K3VSe4 (I-43m)

K3VSe4 was built from Tl3VSe4 (I-43m) by replacing Tl by K.

We optimised the atoms and lattice with plane-wave HSE06 in our DFT code, keeping the symmetry. For comparison we relaxed it with r2SCAN (our DFT code), r2SCAN+SOC (our DFT code) and the machine-learned potential PET-OMat-S.

Computing times, on virtual CPUs of a shared AMD EPYC server
Method | k-points | One run
HSE06 (our DFT code) | 4×4×4 | 2.3 min on 2 CPUs
HSE06 (VASP) | 3×3×3 | not given
r2SCAN (our DFT code) | 4×4×4 | 40 s on 1 CPU
r2SCAN+SOC (our DFT code) | 4×4×4 | 82 s on 1 CPU
TM (VASP) | 4×4×4 | not given
DD-r2SCANH (our DFT code) | 3×3×3 | 92 s on 2 CPUs
PET-OMat-S | n/a | under 1 s on 1 CPU
One run is the wall time to compute the 8-atom cell from scratch, at fixed geometry with those k-points, plus any analysis of its bands, orbitals and charges, which differs between methods. One run of DD-r2SCANH (our DFT code) leaves out the run for its permittivity. Semilocal runs correct the energies, forces and stresses of HSE06 (VASP) for a coarse k-mesh, and a single run's time leaves them out.

The crystal is cubic, I-43m (No. 217), with a = 7.998 Å. Its sites are V 2a (0, 0, 0); Se 8c (0.336, 0.336, 0.336); K 6b (0, 0, 1/2).

At 0 K, PBEsol in our DFT code finds it unstable, with imaginary vibration at the zone centre (down to 41i cm⁻¹).

Property | HSE06 | r2SCAN | r2SCAN+SOC | PET-OMat-S
Band gap (eV) | 2.02 | 1.33 | 1.27 | n/a
Formation energy (eV/atom) | −1.135 | −1.221 | −1.221 | −1.030
Volume per atom (Å³) | 31.98 | 31.27 | 31.28 | 32.70
Harmonic-mean electron mass (m_e) | n/a | 1.138 | 1.137 | n/a
Harmonic-mean hole mass (m_e) | n/a | 0.97 | 0.94 | n/a
Highest TO phonon at Γ (cm⁻¹) | n/a | n/a | n/a | 351

In HSE06 the gap is direct. The hybrid DD-r2SCANH in our DFT code disagrees on the band gap, giving 2.77 eV. Local-orbital LDA in the program CP2K disagrees on the volume per atom, giving 28.15 Å³.